Relaxed structures: Hf2Zr2CN3

In Hf2Zr2CN3, every Zr atom was replaced by Ti or Ta. Each began in the structure of Hf2Zr2CN3, and the atoms and the lattice relaxed within its symmetry.

Hf2Zr2CN3 (P3m1), relaxed in SG4 (VASP):
{"group": "P3m1", "cell": {"a": 3.165, "c": 10.872}, "sites": [["C", "1a", 0, 0, 0.4975], ["Hf", "1b", "1/3", "2/3", 0.1251], ["Hf", "1c", "2/3", "1/3", 0.376], ["N", "1a", 0, 0, 0.0029], ["N", "1a", 0, 0, 0.2458], ["N", "1a", 0, 0, 0.7543], ["Zr", "1b", "1/3", "2/3", 0.6223], ["Zr", "1c", "2/3", "1/3", 0.876]]}

Hf2Zr2CN3 (P3m1), relaxed in optB88-vdW (VASP):
{"group": "P3m1", "cell": {"a": 3.193, "c": 11.011}, "sites": [["C", "1a", 0, 0, 0.4973], ["Hf", "1b", "1/3", "2/3", 0.125], ["Hf", "1c", "2/3", "1/3", 0.3766], ["N", "1a", 0, 0, 0.003], ["N", "1a", 0, 0, 0.2458], ["N", "1a", 0, 0, 0.7542], ["Zr", "1b", "1/3", "2/3", 0.622], ["Zr", "1c", "2/3", "1/3", 0.876]]}

Hf2Zr2CN3 (P3m1), relaxed in r2SCAN+SOC (our DFT code):
{"group": "P3m1", "cell": {"a": 3.187, "c": 10.979}, "sites": [["C", "1a", 0, 0, 0.4972], ["Hf", "1b", "1/3", "2/3", 0.1248], ["Hf", "1c", "2/3", "1/3", 0.377], ["N", "1a", 0, 0, 0.003], ["N", "1a", 0, 0, 0.2456], ["N", "1a", 0, 0, 0.7544], ["Zr", "1b", "1/3", "2/3", 0.6218], ["Zr", "1c", "2/3", "1/3", 0.8763]]}

Hf2Zr2CN3 (P3m1), relaxed in HSE06 (our DFT code):
{"group": "P3m1", "cell": {"a": 3.182, "c": 10.933}, "sites": [["C", "1a", 0, 0, 0.4983], ["Hf", "1b", "1/3", "2/3", 0.1242], ["Hf", "1c", "2/3", "1/3", 0.3774], ["N", "1a", 0, 0, 0.002], ["N", "1a", 0, 0, 0.2453], ["N", "1a", 0, 0, 0.7546], ["Zr", "1b", "1/3", "2/3", 0.6223], ["Zr", "1c", "2/3", "1/3", 0.876]]}

Hf2Zr2CN3 (P3m1), relaxed in HISS (our DFT code):
{"group": "P3m1", "cell": {"a": 3.175, "c": 10.914}, "sites": [["C", "1a", 0, 0, 0.4981], ["Hf", "1b", "1/3", "2/3", 0.1241], ["Hf", "1c", "2/3", "1/3", 0.3775], ["N", "1a", 0, 0, 0.0021], ["N", "1a", 0, 0, 0.2452], ["N", "1a", 0, 0, 0.7546], ["Zr", "1b", "1/3", "2/3", 0.622], ["Zr", "1c", "2/3", "1/3", 0.8762]]}

Hf2Ti2CN3 (P3m1), relaxed in PBEsol (our DFT code):
{"group": "P3m1", "cell": {"a": 3.053, "c": 10.494}, "sites": [["C", "1a", 0, 0, 0.5127], ["Hf", "1b", "1/3", "2/3", 0.1176], ["Hf", "1c", "2/3", "1/3", 0.3842], ["N", "1a", 0, 0, 0.2464], ["N", "1a", 0, 0, 0.7528], ["N", "1a", 0, 0, 0.9894], ["Ti", "1b", "1/3", "2/3", 0.6297], ["Ti", "1c", "2/3", "1/3", 0.8672]]}

Hf2Ti2CN3 (P3m1), relaxed in SG4 (VASP):
{"group": "P3m1", "cell": {"a": 3.05, "c": 10.477}, "sites": [["C", "1a", 0, 0, 0.5125], ["Hf", "1b", "1/3", "2/3", 0.1177], ["Hf", "1c", "2/3", "1/3", 0.3836], ["N", "1a", 0, 0, 0.2464], ["N", "1a", 0, 0, 0.7529], ["N", "1a", 0, 0, 0.99], ["Ti", "1b", "1/3", "2/3", 0.6295], ["Ti", "1c", "2/3", "1/3", 0.8674]]}

Hf2Ti2CN3 (P3m1), relaxed in optB88-vdW (VASP):
{"group": "P3m1", "cell": {"a": 3.078, "c": 10.612}, "sites": [["C", "1a", 0, 0, 0.5121], ["Hf", "1b", "1/3", "2/3", 0.1177], ["Hf", "1c", "2/3", "1/3", 0.3839], ["N", "1a", 0, 0, 0.2464], ["N", "1a", 0, 0, 0.7531], ["N", "1a", 0, 0, 0.9906], ["Ti", "1b", "1/3", "2/3", 0.6289], ["Ti", "1c", "2/3", "1/3", 0.8674]]}

Hf2Ti2CN3 (P3m1), relaxed in r2SCAN+SOC (our DFT code):
{"group": "P3m1", "cell": {"a": 3.069, "c": 10.58}, "sites": [["C", "1a", 0, 0, 0.5118], ["Hf", "1b", "1/3", "2/3", 0.1177], ["Hf", "1c", "2/3", "1/3", 0.384], ["N", "1a", 0, 0, 0.2463], ["N", "1a", 0, 0, 0.7534], ["N", "1a", 0, 0, 0.9907], ["Ti", "1b", "1/3", "2/3", 0.6283], ["Ti", "1c", "2/3", "1/3", 0.8679]]}

Hf2Ti2CN3 (P3m1), relaxed in HSE06 (our DFT code):
{"group": "P3m1", "cell": {"a": 3.063, "c": 10.538}, "sites": [["C", "1a", 0, 0, 0.513], ["Hf", "1b", "1/3", "2/3", 0.1171], ["Hf", "1c", "2/3", "1/3", 0.3842], ["N", "1a", 0, 0, 0.246], ["N", "1a", 0, 0, 0.7538], ["N", "1a", 0, 0, 0.9898], ["Ti", "1b", "1/3", "2/3", 0.6282], ["Ti", "1c", "2/3", "1/3", 0.8679]]}

Hf2Ti2CN3 (P3m1), relaxed in HISS (our DFT code):
{"group": "P3m1", "cell": {"a": 3.052, "c": 10.513}, "sites": [["C", "1a", 0, 0, 0.5131], ["Hf", "1b", "1/3", "2/3", 0.117], ["Hf", "1c", "2/3", "1/3", 0.3842], ["N", "1a", 0, 0, 0.246], ["N", "1a", 0, 0, 0.754], ["N", "1a", 0, 0, 0.99], ["Ti", "1b", "1/3", "2/3", 0.6278], ["Ti", "1c", "2/3", "1/3", 0.868]]}

Hf2Ta2CN3 (P3m1), relaxed in PBEsol (our DFT code):
{"group": "P3m1", "cell": {"a": 3.062, "c": 10.886}, "sites": [["C", "1a", 0, 0, 0.506], ["Hf", "1b", "1/3", "2/3", 0.1263], ["Hf", "1c", "2/3", "1/3", 0.3775], ["N", "1a", 0, 0, 0.2471], ["N", "1a", 0, 0, 0.7535], ["N", "1a", 0, 0, 0.9939], ["Ta", "1b", "1/3", "2/3", 0.6212], ["Ta", "1c", "2/3", "1/3", 0.8744]]}

Hf2Ta2CN3 (P3m1), relaxed in SG4 (VASP):
{"group": "P3m1", "cell": {"a": 3.061, "c": 10.862}, "sites": [["C", "1a", 0, 0, 0.5054], ["Hf", "1b", "1/3", "2/3", 0.1264], ["Hf", "1c", "2/3", "1/3", 0.377], ["N", "1a", 0, 0, 0.247], ["N", "1a", 0, 0, 0.7536], ["N", "1a", 0, 0, 0.9947], ["Ta", "1b", "1/3", "2/3", 0.6211], ["Ta", "1c", "2/3", "1/3", 0.8747]]}

Hf2Ta2CN3 (P3m1), relaxed in optB88-vdW (VASP):
{"group": "P3m1", "cell": {"a": 3.086, "c": 11.021}, "sites": [["C", "1a", 0, 0, 0.5051], ["Hf", "1b", "1/3", "2/3", 0.1266], ["Hf", "1c", "2/3", "1/3", 0.3774], ["N", "1a", 0, 0, 0.2472], ["N", "1a", 0, 0, 0.7534], ["N", "1a", 0, 0, 0.9951], ["Ta", "1b", "1/3", "2/3", 0.6204], ["Ta", "1c", "2/3", "1/3", 0.8748]]}

Hf2Ta2CN3 (P3m1), relaxed in r2SCAN+SOC (our DFT code):
{"group": "P3m1", "cell": {"a": 3.075, "c": 10.956}, "sites": [["C", "1a", 0, 0, 0.5055], ["Hf", "1b", "1/3", "2/3", 0.1267], ["Hf", "1c", "2/3", "1/3", 0.3778], ["N", "1a", 0, 0, 0.2475], ["N", "1a", 0, 0, 0.7533], ["N", "1a", 0, 0, 0.9945], ["Ta", "1b", "1/3", "2/3", 0.6202], ["Ta", "1c", "2/3", "1/3", 0.8746]]}

Hf2Ta2CN3 (P3m1), relaxed in HSE06 (our DFT code):
{"group": "P3m1", "cell": {"a": 3.072, "c": 10.923}, "sites": [["C", "1a", 0, 0, 0.5056], ["Hf", "1b", "1/3", "2/3", 0.1265], ["Hf", "1c", "2/3", "1/3", 0.3778], ["N", "1a", 0, 0, 0.2475], ["N", "1a", 0, 0, 0.7532], ["N", "1a", 0, 0, 0.9943], ["Ta", "1b", "1/3", "2/3", 0.6207], ["Ta", "1c", "2/3", "1/3", 0.8744]]}

Hf2Ta2CN3 (P3m1), relaxed in HISS (our DFT code):
{"group": "P3m1", "cell": {"a": 3.063, "c": 10.892}, "sites": [["C", "1a", 0, 0, 0.5054], ["Hf", "1b", "1/3", "2/3", 0.1266], ["Hf", "1c", "2/3", "1/3", 0.3779], ["N", "1a", 0, 0, 0.2479], ["N", "1a", 0, 0, 0.7529], ["N", "1a", 0, 0, 0.9945], ["Ta", "1b", "1/3", "2/3", 0.6203], ["Ta", "1c", "2/3", "1/3", 0.8744]]}

Hf2Ta2CN3 (P3m1), held on the lattice of Hf2Zr2CN3, relaxed in r2SCAN (our DFT code):
{"group": "P3m1", "cell": {"a": 3.188, "c": 10.982}, "sites": [["C", "1a", 0, 0, 0.5062], ["Hf", "1b", "1/3", "2/3", 0.1273], ["Hf", "1c", "2/3", "1/3", 0.3775], ["N", "1a", 0, 0, 0.2474], ["N", "1a", 0, 0, 0.7538], ["N", "1a", 0, 0, 0.9939], ["Ta", "1b", "1/3", "2/3", 0.6191], ["Ta", "1c", "2/3", "1/3", 0.8748]]}

Hf2Ta2CN3 (P3m1), held on the lattice of Hf2Zr2CN3, relaxed in PBEsol (our DFT code):
{"group": "P3m1", "cell": {"a": 3.168, "c": 10.892}, "sites": [["C", "1a", 0, 0, 0.5064], ["Hf", "1b", "1/3", "2/3", 0.1269], ["Hf", "1c", "2/3", "1/3", 0.3775], ["N", "1a", 0, 0, 0.247], ["N", "1a", 0, 0, 0.7538], ["N", "1a", 0, 0, 0.9935], ["Ta", "1b", "1/3", "2/3", 0.6203], ["Ta", "1c", "2/3", "1/3", 0.8745]]}

Hf2Ta2CN3 (P3m1), held on the lattice of Hf2Zr2CN3, relaxed in SG4 (VASP):
{"group": "P3m1", "cell": {"a": 3.165, "c": 10.871}, "sites": [["C", "1a", 0, 0, 0.5059], ["Hf", "1b", "1/3", "2/3", 0.127], ["Hf", "1c", "2/3", "1/3", 0.377], ["N", "1a", 0, 0, 0.247], ["N", "1a", 0, 0, 0.7539], ["N", "1a", 0, 0, 0.9943], ["Ta", "1b", "1/3", "2/3", 0.6201], ["Ta", "1c", "2/3", "1/3", 0.8748]]}

Hf2Ta2CN3 (P3m1), held on the lattice of Hf2Zr2CN3, relaxed in optB88-vdW (VASP):
{"group": "P3m1", "cell": {"a": 3.193, "c": 11.011}, "sites": [["C", "1a", 0, 0, 0.5055], ["Hf", "1b", "1/3", "2/3", 0.1273], ["Hf", "1c", "2/3", "1/3", 0.3772], ["N", "1a", 0, 0, 0.2472], ["N", "1a", 0, 0, 0.7538], ["N", "1a", 0, 0, 0.9947], ["Ta", "1b", "1/3", "2/3", 0.6194], ["Ta", "1c", "2/3", "1/3", 0.8749]]}

Hf2Ta2CN3 (P3m1), held on the lattice of Hf2Zr2CN3, relaxed in r2SCAN+SOC (our DFT code):
{"group": "P3m1", "cell": {"a": 3.187, "c": 10.979}, "sites": [["C", "1a", 0, 0, 0.506], ["Hf", "1b", "1/3", "2/3", 0.1273], ["Hf", "1c", "2/3", "1/3", 0.3777], ["N", "1a", 0, 0, 0.2473], ["N", "1a", 0, 0, 0.7538], ["N", "1a", 0, 0, 0.9941], ["Ta", "1b", "1/3", "2/3", 0.6191], ["Ta", "1c", "2/3", "1/3", 0.8747]]}

Hf2Ta2CN3 (P3m1), held on the lattice of Hf2Zr2CN3, relaxed in HSE06 (our DFT code):
{"group": "P3m1", "cell": {"a": 3.182, "c": 10.933}, "sites": [["C", "1a", 0, 0, 0.5063], ["Hf", "1b", "1/3", "2/3", 0.1272], ["Hf", "1c", "2/3", "1/3", 0.3775], ["N", "1a", 0, 0, 0.2474], ["N", "1a", 0, 0, 0.7537], ["N", "1a", 0, 0, 0.9937], ["Ta", "1b", "1/3", "2/3", 0.6196], ["Ta", "1c", "2/3", "1/3", 0.8746]]}

Hf2Ta2CN3 (P3m1), held on the lattice of Hf2Zr2CN3, relaxed in HISS (our DFT code):
{"group": "P3m1", "cell": {"a": 3.175, "c": 10.914}, "sites": [["C", "1a", 0, 0, 0.5062], ["Hf", "1b", "1/3", "2/3", 0.1272], ["Hf", "1c", "2/3", "1/3", 0.3778], ["N", "1a", 0, 0, 0.2476], ["N", "1a", 0, 0, 0.7535], ["N", "1a", 0, 0, 0.9939], ["Ta", "1b", "1/3", "2/3", 0.6193], ["Ta", "1c", "2/3", "1/3", 0.8746]]}
